Relaxed structures: InGa2Al2N5

Films of InGa2Al2N5 with (110) faces were cut to different thicknesses. Each has the bulk's composition, and bare surfaces. The in-plane lattice was held at the bulk's, and all atoms relaxed.

InGa2Al2N5 (I4mm), relaxed in PBEsol:
{"group": "I4mm", "cell": {"a": 3.023, "c": 21.349}, "sites": [["Al", "2a", 0, 0, 0.1047], ["Al", "2a", 0, 0, 0.2931], ["Ga", "2a", 0, 0, 0.5089], ["Ga", "2a", 0, 0, 0.6988], ["In", "2a", 0, 0, 0.9001], ["N", "2a", 0, 0, 0.0092], ["N", "2a", 0, 0, 0.1974], ["N", "2a", 0, 0, 0.3933], ["N", "2a", 0, 0, 0.6027], ["N", "2a", 0, 0, 0.7919]]}

The (110) surface of InGa2Al2N5 (I4mm), 4.3 Å film, relaxed in HSE06:
20
Lattice="10.8501 -0.0026 0 -0.8372 4.1819 0 0 0 15.1377" pbc="T T F"
N 2.296 0.46 6.399
In 1.708 2.517 6.366
N 6.307 1.263 6.458
N 10.221 2.046 6.504
N 3.941 2.964 6.537
N 7.845 3.745 6.532
Al 4.314 0.864 6.644
Al 8.21 1.644 6.623
Ga 5.86 3.348 6.55
Ga 9.794 4.136 6.606
Ga 10.213 2.045 8.532
Al 3.895 2.955 8.494
Al 7.792 3.735 8.515
N 4.36 0.873 8.6
Ga 6.278 1.257 8.588
N 8.264 1.654 8.605
N 9.803 4.137 8.633
N 1.877 2.551 8.739
N 5.889 3.354 8.68
In 2.127 0.426 8.771

The (110) surface of InGa2Al2N5 (I4mm), 4.3 Å film, relaxed in PBEsol:
20
Lattice="10.8872 -0.0007 0 -0.8393 4.1925 0 0 0 15.1377" pbc="T T F"
N 2.313 0.463 6.406
In 1.705 2.522 6.364
N 6.328 1.267 6.456
N 10.253 2.053 6.503
N 3.955 2.972 6.533
Ga 5.88 3.357 6.546
N 7.872 3.756 6.53
Al 4.33 0.867 6.638
Al 8.238 1.649 6.617
Ga 9.833 4.149 6.599
Ga 10.253 2.053 8.539
Al 3.91 2.963 8.5
Al 7.818 3.746 8.521
N 4.375 0.876 8.604
Ga 6.299 1.261 8.592
N 8.292 1.66 8.608
N 9.833 4.149 8.635
N 1.893 2.559 8.731
N 5.908 3.363 8.681
In 2.125 0.425 8.773

The (110) surface of InGa2Al2N5 (I4mm), 4.3 Å film, relaxed in r2SCAN:
20
Lattice="10.8848 -0.0008 0 -0.8392 4.1919 0 0 0 15.1377" pbc="T T F"
N 2.327 0.466 6.402
In 1.714 2.523 6.356
N 6.329 1.267 6.455
N 10.244 2.051 6.508
N 3.962 2.973 6.541
Ga 5.877 3.357 6.54
N 7.864 3.754 6.537
Al 4.335 0.868 6.639
Al 8.228 1.647 6.617
Ga 9.813 4.144 6.599
Ga 10.232 2.049 8.538
Al 3.916 2.964 8.499
Al 7.808 3.743 8.521
N 4.381 0.877 8.597
Ga 6.297 1.261 8.598
N 8.283 1.658 8.601
N 9.825 4.147 8.63
N 1.908 2.562 8.736
N 5.909 3.363 8.683
In 2.134 0.427 8.782

The (110) surface of InGa2Al2N5 (I4mm), 6.4 Å film, relaxed in HSE06:
30
Lattice="10.8501 -0.0026 0 -0.8372 4.1819 0 0 0 17.2754" pbc="T T F"
N 2.402 0.481 6.292
In 1.722 2.52 6.264
N 6.301 1.261 6.497
N 10.19 2.04 6.52
Ga 5.85 3.346 6.579
N 7.832 3.743 6.621
Ga 9.722 4.121 6.6
Al 4.328 0.867 6.672
Al 8.223 1.646 6.702
N 3.928 2.961 6.657
In 2.116 0.424 8.638
N 4.318 0.865 8.638
Ga 6.284 1.258 8.638
N 8.279 1.657 8.638
Ga 10.407 2.083 8.638
N 1.61 2.497 8.638
Al 3.907 2.957 8.638
N 5.894 3.355 8.638
Al 7.823 3.741 8.638
N 9.854 4.148 8.638
Al 4.328 0.867 10.603
Al 8.223 1.646 10.573
N 3.928 2.961 10.618
Ga 5.85 3.346 10.696
N 7.832 3.743 10.654
Ga 9.722 4.121 10.675
N 6.301 1.261 10.778
N 10.19 2.04 10.756
N 2.402 0.481 10.983
In 1.722 2.52 11.011

The (110) surface of InGa2Al2N5 (I4mm), 6.4 Å film, relaxed in PBEsol:
30
Lattice="10.8872 -0.0007 0 -0.8393 4.1925 0 0 0 17.2754" pbc="T T F"
In 1.719 2.524 6.25
N 2.416 0.484 6.292
N 6.321 1.266 6.489
N 10.224 2.047 6.527
N 3.939 2.969 6.65
Ga 5.868 3.355 6.571
N 7.863 3.754 6.618
Ga 9.768 4.136 6.588
Al 4.346 0.87 6.665
Al 8.249 1.651 6.697
In 2.116 0.424 8.638
N 4.332 0.867 8.638
Ga 6.303 1.262 8.638
N 8.305 1.663 8.638
Ga 10.445 2.091 8.638
N 1.639 2.508 8.638
Al 3.899 2.961 8.638
N 5.912 3.364 8.638
Al 7.854 3.753 8.638
N 9.888 4.16 8.638
Al 4.346 0.87 10.61
Al 8.249 1.651 10.579
N 3.939 2.969 10.626
N 10.224 2.047 10.748
Ga 5.868 3.355 10.705
N 7.863 3.754 10.657
Ga 9.768 4.136 10.687
N 6.321 1.266 10.786
N 2.416 0.484 10.984
In 1.719 2.524 11.025

The (110) surface of InGa2Al2N5 (I4mm), 6.4 Å film, relaxed in r2SCAN:
30
Lattice="10.8848 -0.0008 0 -0.8392 4.1919 0 0 0 17.2754" pbc="T T F"
In 1.729 2.526 6.248
N 2.43 0.486 6.29
N 6.322 1.266 6.492
N 10.212 2.044 6.523
Ga 5.868 3.355 6.569
N 7.853 3.752 6.624
Ga 9.746 4.131 6.591
Al 4.35 0.871 6.668
Al 8.243 1.65 6.699
N 3.946 2.97 6.659
In 2.12 0.424 8.638
N 4.338 0.868 8.638
Ga 6.305 1.262 8.638
N 8.297 1.661 8.638
Ga 10.444 2.091 8.638
N 1.612 2.503 8.638
Al 3.93 2.967 8.638
N 5.914 3.364 8.638
Al 7.846 3.751 8.638
N 9.878 4.158 8.638
Al 4.35 0.871 10.608
Al 8.243 1.65 10.576
N 3.946 2.97 10.616
Ga 5.868 3.355 10.706
N 7.853 3.752 10.651
Ga 9.746 4.131 10.684
N 6.322 1.266 10.783
N 10.212 2.044 10.753
N 2.43 0.486 10.985
In 1.729 2.526 11.027

The (110) surface of InGa2Al2N5 (I4mm), 8.6 Å film, relaxed in HSE06:
40
Lattice="10.8501 -0.0026 0 -0.8372 4.1819 0 0 0 19.4131" pbc="T T F"
N 2.495 0.5 6.224
In 1.768 2.529 6.205
N 10.143 2.031 6.442
N 6.295 1.26 6.586
Ga 5.852 3.346 6.646
Ga 9.648 4.106 6.555
Al 4.352 0.871 6.727
Al 8.203 1.642 6.744
N 3.949 2.965 6.728
N 7.776 3.732 6.661
In 2.074 0.415 8.53
Ga 10.388 2.08 8.542
N 1.566 2.488 8.549
N 9.854 4.148 8.556
N 4.282 0.857 8.733
Ga 6.3 1.261 8.681
N 8.342 1.67 8.704
Al 3.914 2.958 8.688
N 5.904 3.357 8.717
Al 7.886 3.754 8.716
Al 4.333 0.867 10.725
N 6.323 1.266 10.696
Al 8.304 1.663 10.697
N 3.863 2.948 10.68
Ga 5.882 3.352 10.732
N 7.923 3.761 10.71
N 1.985 0.397 10.864
N 10.272 2.057 10.857
In 1.655 2.506 10.883
Ga 9.969 4.171 10.871
N 4.367 0.874 12.685
Al 3.933 2.962 12.687
Al 7.785 3.733 12.67
Ga 6.271 1.255 12.767
N 8.195 1.641 12.752
N 5.876 3.351 12.827
Ga 10.067 2.015 12.858
N 9.724 4.122 12.971
In 2.187 0.438 13.208
N 2.077 2.591 13.189

The (110) surface of InGa2Al2N5 (I4mm), 8.6 Å film, relaxed in PBEsol:
40
Lattice="10.8872 -0.0007 0 -0.8393 4.1925 0 0 0 19.4131" pbc="T T F"
N 2.509 0.502 6.214
In 1.761 2.533 6.185
N 10.179 2.038 6.453
Ga 9.695 4.121 6.546
N 6.318 1.265 6.574
Ga 5.871 3.356 6.633
Al 4.37 0.875 6.715
Al 8.232 1.648 6.742
N 3.958 2.973 6.715
N 7.809 3.744 6.663
In 2.08 0.416 8.517
Ga 10.431 2.088 8.549
N 1.594 2.499 8.549
N 9.891 4.161 8.564
N 4.296 0.86 8.728
Ga 6.314 1.264 8.68
N 8.37 1.676 8.704
Al 3.906 2.962 8.686
N 5.92 3.365 8.711
Al 7.91 3.764 8.715
Al 4.326 0.866 10.728
N 6.339 1.269 10.702
Al 8.33 1.668 10.698
N 3.876 2.956 10.685
Ga 5.895 3.36 10.733
N 7.95 3.772 10.709
N 10.311 2.064 10.849
N 2.013 0.403 10.864
In 1.66 2.513 10.896
Ga 10.011 4.184 10.864
N 4.378 0.876 12.698
Al 3.95 2.971 12.698
Al 7.812 3.744 12.672
Ga 6.291 1.259 12.78
N 8.229 1.647 12.75
N 5.899 3.361 12.839
Ga 10.114 2.025 12.867
N 9.76 4.134 12.96
In 2.181 0.437 13.228
N 2.089 2.599 13.199

The (110) surface of InGa2Al2N5 (I4mm), 8.6 Å film, relaxed in r2SCAN:
40
Lattice="10.8848 -0.0008 0 -0.8392 4.1919 0 0 0 19.4131" pbc="T T F"
N 2.524 0.505 6.218
In 1.779 2.536 6.184
N 10.16 2.034 6.432
Ga 9.67 4.116 6.533
N 6.315 1.264 6.584
Ga 5.871 3.355 6.637
Al 4.373 0.876 6.724
Al 8.223 1.646 6.736
N 3.966 2.974 6.732
N 7.795 3.741 6.661
In 2.074 0.415 8.525
Ga 10.422 2.086 8.525
N 1.562 2.493 8.543
N 9.88 4.158 8.541
N 4.299 0.861 8.733
Ga 6.325 1.266 8.682
N 8.369 1.675 8.701
Al 3.938 2.968 8.691
N 5.927 3.366 8.716
Al 7.915 3.765 8.715
Al 4.358 0.872 10.722
N 6.346 1.271 10.697
Al 8.335 1.669 10.698
N 3.879 2.957 10.68
Ga 5.905 3.362 10.732
N 7.949 3.771 10.712
N 1.981 0.397 10.87
N 10.3 2.062 10.872
In 1.654 2.511 10.888
Ga 10.002 4.182 10.888
N 4.386 0.878 12.681
Al 3.954 2.972 12.689
Al 7.803 3.742 12.677
Ga 6.291 1.259 12.776
N 8.215 1.645 12.752
N 5.896 3.36 12.829
Ga 10.089 2.02 12.88
N 9.74 4.13 12.981
In 2.199 0.44 13.229
N 2.104 2.601 13.195
